Relaxed structures: MnCo2Ge

One point defect at a time was put into MnCo2Ge: Mn vacancy; Ge-on-Co antisite; Co-on-Ge antisite. The perfect cell has 32 atoms. Its lattice was held, and the atoms relaxed.

MnCo2Ge (P4/mmm), spin-polarized, relaxed in r2SCAN:
{"group": "P4/mmm", "cell": {"a": 3.954, "c": 2.966}, "sites": [["Co", "2e", 0, 0.5, 0.5], ["Ge", "1c", 0.5, 0.5, 0], ["Mn", "1a", 0, 0, 0]]}

A neutral Mn vacancy in MnCo2Ge (P4/mmm), 32-atom cell, spin-polarized, relaxed in r2SCAN:
{"group": "I4/mmm", "cell": {"a": 7.907, "c": 11.865}, "sites": [["Co", "16n", 0, 0.2454, 0.1223], ["Co", "16n", 0, 0.2501, 0.3755], ["Ge", "8f", 0.25, 0.25, 0.25], ["Ge", "8h", 0.2482, 0.2482, 0], ["Mn", "2b", 0, 0, 0.5], ["Mn", "4c", 0, 0.5, 0], ["Mn", "4d", 0, 0.5, 0.25], ["Mn", "4e", 0, 0, 0.2534]]}

A neutral Mn vacancy in MnCo2Ge (P4/mmm), 32-atom cell, spin-polarized, relaxed in PBEsol:
{"group": "I4/mmm", "cell": {"a": 7.795, "c": 11.987}, "sites": [["Co", "16n", 0, 0.2492, 0.1249], ["Co", "16n", 0, 0.2497, 0.3757], ["Ge", "8f", 0.25, 0.25, 0.25], ["Ge", "8h", 0.2462, 0.2462, 0], ["Mn", "2b", 0, 0, 0.5], ["Mn", "4c", 0, 0.5, 0], ["Mn", "4d", 0, 0.5, 0.25], ["Mn", "4e", 0, 0, 0.25]]}

A neutral Ge-on-Co antisite in MnCo2Ge (P4/mmm), 32-atom cell, spin-polarized, relaxed in r2SCAN:
{"group": "Immm", "cell": {"a": 7.907, "b": 7.907, "c": 11.865}, "sites": [["Co", "2b", 0, 0.5, 0.5], ["Co", "2c", 0, 0, 0.5], ["Co", "2d", 0, 0.5, 0], ["Co", "4i", 0, 0, 0.2515], ["Co", "4j", 0, 0.5, 0.257], ["Co", "8k", 0.25, 0.25, 0.25], ["Co", "8n", 0.2439, 0.2492, 0], ["Ge", "2a", 0, 0, 0], ["Ge", "8l", 0, 0.2487, 0.3778], ["Ge", "8l", 0, 0.2659, 0.1342], ["Mn", "8m", 0.2475, 0, 0.1257], ["Mn", "8m", 0.249, 0, 0.375]]}

A neutral Ge-on-Co antisite in MnCo2Ge (P4/mmm), 32-atom cell, spin-polarized, relaxed in PBEsol:
{"group": "Immm", "cell": {"a": 7.795, "b": 7.795, "c": 11.987}, "sites": [["Co", "2a", 0, 0, 0], ["Co", "2c", 0, 0, 0.5], ["Co", "2d", 0, 0.5, 0], ["Co", "4i", 0, 0, 0.2412], ["Co", "4j", 0, 0.5, 0.2482], ["Co", "8k", 0.25, 0.25, 0.25], ["Co", "8n", 0.2445, 0.2492, 0.5], ["Ge", "2b", 0, 0.5, 0.5], ["Ge", "8l", 0, 0.2338, 0.3664], ["Ge", "8l", 0, 0.2516, 0.1222], ["Mn", "8m", 0.2463, 0.5, 0.3748], ["Mn", "8m", 0.2494, 0.5, 0.1254]]}

A neutral Co-on-Ge antisite in MnCo2Ge (P4/mmm), 32-atom cell, spin-polarized, relaxed in r2SCAN:
{"group": "I4/mmm", "cell": {"a": 7.907, "c": 11.865}, "sites": [["Co", "2b", 0, 0, 0.5], ["Co", "16n", 0, 0.2472, 0.3781], ["Co", "16n", 0, 0.2501, 0.1259], ["Ge", "2a", 0, 0, 0], ["Ge", "4c", 0, 0.5, 0], ["Ge", "4d", 0, 0.5, 0.25], ["Ge", "4e", 0, 0, 0.2526], ["Mn", "8f", 0.25, 0.25, 0.25], ["Mn", "8h", 0.2474, 0.2474, 0]]}

A neutral Co-on-Ge antisite in MnCo2Ge (P4/mmm), 32-atom cell, spin-polarized, relaxed in PBEsol:
{"group": "I4/mmm", "cell": {"a": 7.795, "c": 11.987}, "sites": [["Co", "2b", 0, 0, 0.5], ["Co", "16n", 0, 0.2498, 0.1247], ["Co", "16n", 0, 0.2499, 0.375], ["Ge", "2a", 0, 0, 0], ["Ge", "4c", 0, 0.5, 0], ["Ge", "4d", 0, 0.5, 0.25], ["Ge", "4e", 0, 0, 0.2537], ["Mn", "8f", 0.25, 0.25, 0.25], ["Mn", "8h", 0.2473, 0.2473, 0.5]]}
